Computed properties of Nb2Re (Fmmm)

Nb2Re was built from W2Mo (Fmmm; itself made from W by substitution) by replacing Mo by Re, then replacing W by Nb.

The geometry is from r2SCAN (VASP, 450 eV cutoff) under symmetry constraints. Values from PBEsol (VASP) and the machine-learned potential MACE-MPA-0 follow a separate relaxation.

Computing times, on virtual CPUs of a shared Intel Xeon server
Method | k-points | One run
r2SCAN (VASP) | 13×13×13 | not given
PBEsol (VASP) | 13×13×13 | not given
TPSS (Quantum ESPRESSO) | 13×13×13 | 4.9 min on 6 CPUs
MACE-MPA-0 | n/a | under 1 s on 1 CPU
One run is the wall time to compute the 3-atom cell from scratch, at fixed geometry with those k-points, plus any analysis of its bands, orbitals and charges, which differs between methods.

The density of states is a broadened average over interpolated bands, and can be 20% or more from the value at the Fermi level itself.

The crystal is orthorhombic, Fmmm (No. 69), with a = 3.214 Å, b = 4.596 Å, c = 13.588 Å. Its sites are Re 4a (0, 0, 0); Nb 8i (0, 0, 0.3384).

Method | Formation energy (eV/atom) | Volume per atom (Å³) | Bulk modulus (GPa) | Density of states within 0.4 eV of E_F (states/eV per atom)
r2SCAN | −0.176 | 16.73 | n/a | 0.60
PBEsol | −0.137 | 16.35 | n/a | 0.62
MACE-MPA-0 | −0.121 | 16.96 | 266 | n/a

It has no band gap in r2SCAN, and the states at the Fermi level are mainly Nb d and Re d.

At 0 K, MACE-MPA-0 finds no imaginary vibration in a supercell of 12 atoms.